Relaxed structures: HfSSe

One point defect at a time was put into HfSSe: S vacancy; Se vacancy. The perfect cell has 24 atoms. Its lattice was held, and the atoms relaxed.

A neutral S vacancy in HfSSe (P-3m1), 24-atom cell, spin-polarized, relaxed in r2SCAN+D3(BJ) (VASP):
{"group": "P3m1", "cell": {"a": 7.363, "c": 12.07}, "sites": [["Hf", "1a", 0, 0, 0.0024], ["Hf", "1a", 0, 0, 0.4977], ["Hf", "3d", 0.5, 0.0001, 0.5001], ["Hf", "3d", 0.5059, 0.0119, 0.9973], ["S", "1c", "2/3", "1/3", 0.8775], ["S", "3d", 0.1685, 0.337, 0.8873], ["S", "3d", 0.3365, 0.1683, 0.1177], ["Se", "1b", "1/3", "2/3", 0.631], ["Se", "1c", "2/3", "1/3", 0.3694], ["Se", "3d", 0.1675, 0.3349, 0.368], ["Se", "3d", 0.3318, 0.1659, 0.6302]]}

A neutral Se vacancy in HfSSe (P-3m1), 24-atom cell, spin-polarized, relaxed in r2SCAN+D3(BJ) (VASP):
{"group": "P3m1", "cell": {"a": 7.363, "c": 12.07}, "sites": [["Hf", "1b", "1/3", "2/3", 0.0011], ["Hf", "1b", "1/3", "2/3", 0.4984], ["Hf", "3d", 0.3333, 0.1666, 0.9999], ["Hf", "3d", 0.3395, 0.1698, 0.5027], ["S", "1a", 0, 0, 0.8832], ["S", "1c", "2/3", "1/3", 0.1161], ["S", "3d", 0.0009, 0.5004, 0.8836], ["S", "3d", 0.1662, 0.3324, 0.1171], ["Se", "1c", "2/3", "1/3", 0.6342], ["Se", "3d", 0.1659, 0.3318, 0.6294], ["Se", "3d", 0.5016, 0.0033, 0.3683]]}

A neutral Se vacancy in HfSSe (P-3m1), 24-atom cell, spin-polarized, relaxed in PBE+D3(BJ) (VASP):
{"group": "P3m1", "cell": {"a": 7.314, "c": 11.844}, "sites": [["Hf", "1b", "1/3", "2/3", 0.0012], ["Hf", "1b", "1/3", "2/3", 0.4989], ["Hf", "3d", 0.3332, 0.1666, 0.9996], ["Hf", "3d", 0.3386, 0.1693, 0.5021], ["S", "1a", 0, 0, 0.8785], ["S", "1c", "2/3", "1/3", 0.12], ["S", "3d", 0.0012, 0.5006, 0.8792], ["S", "3d", 0.166, 0.332, 0.1211], ["Se", "1c", "2/3", "1/3", 0.638], ["Se", "3d", 0.1658, 0.3316, 0.6343], ["Se", "3d", 0.5016, 0.0033, 0.3633]]}
